Relaxed structures: ScCu2AlO4

Films of ScCu2AlO4 with (11-20) faces were cut to different thicknesses. Each has the bulk's composition, and bare surfaces. The in-plane lattice was held at the bulk's, and all atoms relaxed.

The (11-20) surface of ScCu2AlO4 (P-3m1), 4.5 Å film, relaxed in LDA (VASP):
24
Lattice="11.2626 0 0 0 5.1912 0 0 0 15.9901" pbc="T T F"
O 6.731 0.959 6.474
Sc 5.631 2.596 6.477
O 4.531 4.232 6.474
Cu 8.524 1.038 6.643
O 10.36 1.089 6.584
O 0.903 4.102 6.584
Cu 2.739 4.153 6.643
Al 0 2.596 6.757
Al 0 0 7.995
Sc 5.631 0 7.995
O 1.017 1.65 7.995
Cu 2.823 1.819 7.995
O 4.612 1.778 7.995
O 6.651 3.414 7.995
Cu 8.44 3.372 7.995
O 10.245 3.541 7.995
Al 0 2.596 9.233
Cu 8.524 1.038 9.347
Cu 2.739 4.153 9.347
O 10.36 1.089 9.406
O 0.903 4.102 9.406
O 6.731 0.959 9.516
Sc 5.631 2.596 9.513
O 4.531 4.232 9.516

The (11-20) surface of ScCu2AlO4 (P-3m1), 6.0 Å film, relaxed in LDA (VASP):
32
Lattice="11.2626 0 0 0 5.1912 0 0 0 17.4852" pbc="T T F"
O 6.757 0.965 6.429
O 4.506 4.226 6.429
Sc 5.631 2.596 6.487
Cu 8.542 1.051 6.637
O 10.376 1.113 6.583
O 0.886 4.079 6.583
Cu 2.721 4.14 6.637
Al 0 2.596 6.963
Al 0 0 7.799
Sc 5.631 0 7.819
O 4.601 1.763 7.945
O 6.661 3.428 7.945
O 0.99 1.646 8.123
Cu 2.812 1.741 8.148
Cu 8.45 3.45 8.148
O 10.272 3.545 8.123
Cu 8.45 0.855 9.337
Cu 2.812 4.337 9.337
O 10.272 0.95 9.362
O 0.99 4.241 9.362
O 6.661 0.832 9.541
O 4.601 4.359 9.541
Al 0 2.596 9.686
Sc 5.631 2.596 9.666
Al 0 0 10.522
Cu 2.721 1.544 10.849
Cu 8.542 3.647 10.849
O 0.886 1.483 10.902
O 10.376 3.708 10.902
Sc 5.631 0 10.998
O 4.506 1.631 11.056
O 6.757 3.561 11.056

The (11-20) surface of ScCu2AlO4 (P-3m1), 7.5 Å film, relaxed in LDA (VASP):
40
Lattice="11.2626 0 0 0 5.1912 0 0 0 18.9803" pbc="T T F"
O 6.76 0.971 6.393
Sc 5.631 2.596 6.4
O 4.502 4.22 6.393
Cu 8.542 1.036 6.655
O 10.371 1.086 6.667
O 0.891 4.105 6.667
Cu 2.72 4.155 6.655
Al 0 2.596 6.911
Sc 5.631 0 7.811
O 4.594 1.767 7.871
O 6.669 3.424 7.871
Al 0 0 7.991
O 0.991 1.69 8.127
Cu 2.812 1.798 8.118
Cu 8.45 3.393 8.118
O 10.272 3.501 8.127
O 6.665 0.828 9.49
Cu 8.48 0.882 9.49
O 10.331 0.877 9.49
Al 0 2.596 9.49
Sc 5.631 2.596 9.49
O 0.932 4.315 9.49
Cu 2.783 4.31 9.49
O 4.598 4.363 9.49
O 0.991 1.69 10.854
Cu 2.812 1.798 10.862
Cu 8.45 3.393 10.862
O 10.272 3.501 10.854
Al 0 0 10.99
O 4.594 1.767 11.109
O 6.669 3.424 11.109
Sc 5.631 0 11.17
Al 0 2.596 12.069
Cu 8.542 1.036 12.325
O 10.371 1.086 12.313
O 0.891 4.105 12.313
Cu 2.72 4.155 12.325
O 6.76 0.971 12.587
Sc 5.631 2.596 12.581
O 4.502 4.22 12.587
